SrCaAu2Bi2 (P3m1)

SrCaAu2Bi2 was derived from CaAuBi (P63mc) by making a 1 + 1 superlattice of Ca and Sr (0001) planes.

How was it computed?
r2SCAN: meta-GGA DFT (VASP), gave the structure
HSE06: hybrid DFT (VASP), at the r2SCAN geometry
PBEsol: plane-wave DFT (GPAW), relaxed for itself
SevenNet-0: machine-learned potential, relaxed for itself

Computing times, on virtual CPUs of a shared AMD EPYC server
Method | k-points | One run
r2SCAN (VASP) | 9×9×5 | not given
r2SCAN (GPAW) | 9×9×5 | 3.6 min on 8 CPUs
PBEsol (GPAW) | 9×9×5 | 2.2 min on 4 CPUs
OFR2 (VASP) | 9×9×5 | not given
LAK (VASP) | 9×9×5 | not given
HSE06 (VASP) | 8×8×6 | not given
N12-SX (VASP) | 5×5×3 | not given
SevenNet-0 | n/a | under 1 s on 1 CPU
One run is the wall time to compute the 6-atom cell from scratch, at fixed geometry with those k-points, plus any analysis of its bands, orbitals and charges, which differs between methods. HSE06 (VASP) takes its exact exchange from every second k-point along each axis.

HSE06 tends to make a metal's bands too wide and its moments too large, so a GGA is often nearer to measurement. The density of states is a broadened average over interpolated bands, and can be 20% or more from the value at the Fermi level itself.

Where are the atoms?
The crystal is trigonal (P3m1). Its primitive cell in POSCAR format:
SrCaAu2Bi2
1.0
4.8201 0 0
-2.41 4.1743 0
0 0 8.3777
Sr Ca Au Bi
1 1 2 2
Direct
0 0 0.9915
0 0 0.4961
0.3333 0.6667 0.2204
0.6667 0.3333 0.6759
0.3333 0.6667 0.751
0.6667 0.3333 0.2715

What is known of its stability?
At 0 K, SevenNet-0 finds no imaginary vibration in a supercell of 48 atoms.

What does the calculation predict?
Property | r2SCAN | HSE06 | PBEsol | SevenNet-0
Formation energy (eV/atom) | −0.801 | n/a | −0.733 | −0.718
Volume per atom (Å³) | 28.09 | n/a | 26.76 | 28.44
Bulk modulus (GPa) | n/a | n/a | n/a | 39
Density of states within 0.4 eV of E_F (states/eV per atom) | 0.10 | 0.05 | 0.19 | n/a

It has no band gap in r2SCAN, and the states at the Fermi level are mainly Bi p and Au d. It has none in HSE06 either.